Relaxed structures: NiAg11Sn4

In NiAg11Sn4, one Sn atom in 8 (site 1 of 4) was replaced by In or Bi. All runs used one cell of 32 atoms, in which the atoms and the lattice relaxed.

NiAg11Sn4 (Pmm2), relaxed in r2SCAN:
{"group": "Pmm2", "cell": {"a": 4.755, "b": 5.882, "c": 10.462}, "sites": [["Ag", "1b", 0, 0.5, 0.6638], ["Ag", "1c", 0.5, 0, 0.3351], ["Ag", "1c", 0.5, 0, 0.8376], ["Ag", "2g", 0, 0.2535, 0.4154], ["Ag", "2g", 0, 0.2567, 0.9271], ["Ag", "2h", 0.5, 0.2509, 0.577], ["Ag", "2h", 0.5, 0.255, 0.0811], ["Ni", "1b", 0, 0.5, 0.1833], ["Sn", "1a", 0, 0, 0.1659], ["Sn", "1a", 0, 0, 0.6644], ["Sn", "1d", 0.5, 0.5, 0.3176], ["Sn", "1d", 0.5, 0.5, 0.8313]]}

NiAg11Sn4 (Pmm2), relaxed in PBEsol:
{"group": "Pmm2", "cell": {"a": 4.711, "b": 5.814, "c": 10.323}, "sites": [["Ag", "1b", 0, 0.5, 0.6639], ["Ag", "1c", 0.5, 0, 0.335], ["Ag", "1c", 0.5, 0, 0.8373], ["Ag", "2g", 0, 0.2541, 0.4154], ["Ag", "2g", 0, 0.2564, 0.9268], ["Ag", "2h", 0.5, 0.2502, 0.5773], ["Ag", "2h", 0.5, 0.2541, 0.0815], ["Ni", "1b", 0, 0.5, 0.1789], ["Sn", "1a", 0, 0, 0.1667], ["Sn", "1a", 0, 0, 0.6663], ["Sn", "1d", 0.5, 0.5, 0.3188], ["Sn", "1d", 0.5, 0.5, 0.8313]]}

In substituting for Sn (site 1 of 4) in NiAg11Sn4 (Pmm2), 1 in 8, relaxed in r2SCAN:
{"group": "Fmm2", "cell": {"a": 9.457, "b": 11.817, "c": 20.915}, "sites": [["Ag", "8c", 0, 0.1257, 0.2901], ["Ag", "8c", 0, 0.1275, 0.0365], ["Ag", "8c", 0, 0.1277, 0.795], ["Ag", "8c", 0, 0.1289, 0.5364], ["Ag", "8c", 0, 0.2494, 0.6681], ["Ag", "8d", 0.2488, 0, 0.8328], ["Ag", "8d", 0.25, 0, 0.0807], ["Ag", "16e", 0.2464, 0.1274, 0.9592], ["Ag", "16e", 0.2484, 0.1256, 0.7116], ["In", "4a", 0, 0, 0.9171], ["Ni", "8c", 0, 0.2291, 0.4078], ["Sn", "4a", 0, 0, 0.1681], ["Sn", "4a", 0, 0, 0.417], ["Sn", "4a", 0, 0, 0.6675], ["Sn", "8b", 0.25, 0.25, 0.0843], ["Sn", "8b", 0.25, 0.25, 0.3418]]}

In substituting for Sn (site 1 of 4) in NiAg11Sn4 (Pmm2), 1 in 8, relaxed in PBEsol:
{"group": "Fmm2", "cell": {"a": 9.386, "b": 11.641, "c": 20.642}, "sites": [["Ag", "8c", 0, 0.1266, 0.2918], ["Ag", "8c", 0, 0.1271, 0.7936], ["Ag", "8c", 0, 0.1277, 0.0361], ["Ag", "8c", 0, 0.1287, 0.5364], ["Ag", "8c", 0, 0.2497, 0.6681], ["Ag", "8d", 0.2494, 0, 0.8328], ["Ag", "8d", 0.2498, 0, 0.581], ["Ag", "16e", 0.2483, 0.1269, 0.959], ["Ag", "16e", 0.2496, 0.1251, 0.7115], ["In", "4a", 0, 0, 0.9166], ["Ni", "8c", 0, 0.2443, 0.4105], ["Sn", "4a", 0, 0, 0.1667], ["Sn", "4a", 0, 0, 0.4166], ["Sn", "4a", 0, 0, 0.6669], ["Sn", "8b", 0.25, 0.25, 0.0843], ["Sn", "8b", 0.25, 0.25, 0.341]]}

Bi substituting for Sn (site 1 of 4) in NiAg11Sn4 (Pmm2), 1 in 8, relaxed in r2SCAN:
{"group": "Fmm2", "cell": {"a": 9.502, "b": 11.865, "c": 21.093}, "sites": [["Ag", "8c", 0, 0.124, 0.5405], ["Ag", "8c", 0, 0.1261, 0.2885], ["Ag", "8c", 0, 0.1303, 0.7919], ["Ag", "8c", 0, 0.1342, 0.0375], ["Ag", "8c", 0, 0.2499, 0.6678], ["Ag", "8d", 0.2441, 0, 0.081], ["Ag", "8d", 0.2461, 0, 0.3292], ["Ag", "16e", 0.2455, 0.1293, 0.4614], ["Ag", "16e", 0.248, 0.126, 0.7107], ["Bi", "4a", 0, 0, 0.9178], ["Ni", "8c", 0, 0.2195, 0.4057], ["Sn", "4a", 0, 0, 0.1686], ["Sn", "4a", 0, 0, 0.4183], ["Sn", "4a", 0, 0, 0.6674], ["Sn", "8b", 0.25, 0.25, 0.0853], ["Sn", "8b", 0.25, 0.25, 0.3424]]}

Bi substituting for Sn (site 1 of 4) in NiAg11Sn4 (Pmm2), 1 in 8, relaxed in PBEsol:
{"group": "Fmm2", "cell": {"a": 9.438, "b": 11.679, "c": 20.788}, "sites": [["Ag", "8c", 0, 0.1249, 0.5396], ["Ag", "8c", 0, 0.1275, 0.2901], ["Ag", "8c", 0, 0.1286, 0.7911], ["Ag", "8c", 0, 0.133, 0.0375], ["Ag", "8c", 0, 0.2499, 0.6679], ["Ag", "8d", 0.2451, 0, 0.3298], ["Ag", "8d", 0.2452, 0, 0.081], ["Ag", "16e", 0.2461, 0.1285, 0.4608], ["Ag", "16e", 0.2489, 0.1256, 0.7106], ["Bi", "4a", 0, 0, 0.9166], ["Ni", "8c", 0, 0.2294, 0.4094], ["Sn", "4a", 0, 0, 0.1678], ["Sn", "4a", 0, 0, 0.4173], ["Sn", "4a", 0, 0, 0.666], ["Sn", "8b", 0.25, 0.25, 0.0852], ["Sn", "8b", 0.25, 0.25, 0.3417]]}
